Computed properties of Ca7As3O2 (I4/mmm)

Ca7As3O2 was built from Sr7Bi3O2 (I4/mmm) by replacing Sr by Ca, then replacing Bi by As.

How was it computed?
We optimised the atoms and lattice with plane-wave r2SCAN in our DFT code, keeping the symmetry. For comparison we relaxed it with the hybrid HISS (our DFT code) and PBEsol (our DFT code).

Computing times, on virtual CPUs of a shared AMD EPYC server
Method | k-points | One run
r2SCAN (our DFT code) | 6×6×6 | 53 s on 1 CPU
PBEsol (our DFT code) | 6×6×6 | 47 s on 1 CPU
r2SCAN (our DFT code, second run) | 6×6×6 | 43 s on 1 CPU
MS-PBEl (VASP) | 6×6×6 | not given
HISS (our DFT code) | 6×6×6 | 2.8 min on 8 CPUs
One run is the wall time to compute the 12-atom cell from scratch, at fixed geometry with those k-points, plus any analysis of its bands, orbitals and charges, which differs between methods.

HISS tends to make a metal's bands too wide and its moments too large, so a GGA is often nearer to measurement. HISS is a doubly range-separated hybrid on PBE, with exact exchange only at middle range. The density of states is a broadened average over interpolated bands, and can be 20% or more from the value at the Fermi level itself.

Where are the atoms?
{"space_group": "I4/mmm (No. 139)", "abc_angstrom": [4.602, 4.602, 24.611], "angles": [90, 90, 90], "sites": [["O", "4e", 0, 0, 0.0948], ["Ca", "2a", 0, 0, 0], ["Ca", "4e", 0, 0, 0.2031], ["Ca", "8g", 0, 0.5, 0.0974], ["As", "2b", 0, 0, 0.5], ["As", "4e", 0, 0, 0.322]]}

What does the calculation predict?
Property | Method and value
Formation energy (eV/atom) | r2SCAN gives −1.889, PBEsol gives −1.726
Volume per atom (Å³) | r2SCAN gives 21.72, HISS gives 21.81, PBEsol gives 21.23
Bulk modulus (GPa) | r2SCAN gives 61, PBEsol gives 59
Density of states within 0.4 eV of E_F (states/eV per atom) | r2SCAN gives 0.43, HISS gives 0.32, PBEsol gives 0.45
Shear modulus (GPa) | r2SCAN gives 37, PBEsol gives 35
Debye temperature from elasticity (K) | r2SCAN gives 390, PBEsol gives 377

It has no band gap in r2SCAN, and the states at the Fermi level are mainly Ca d. It has none in HISS either.

What is known of its stability?
At 0 K, PBEsol finds no imaginary vibration at the zone centre, though the machine-learned potential MACE-MPA-0 finds it unstable, with imaginary vibration in a supercell of 48 atoms (down to 30i cm⁻¹).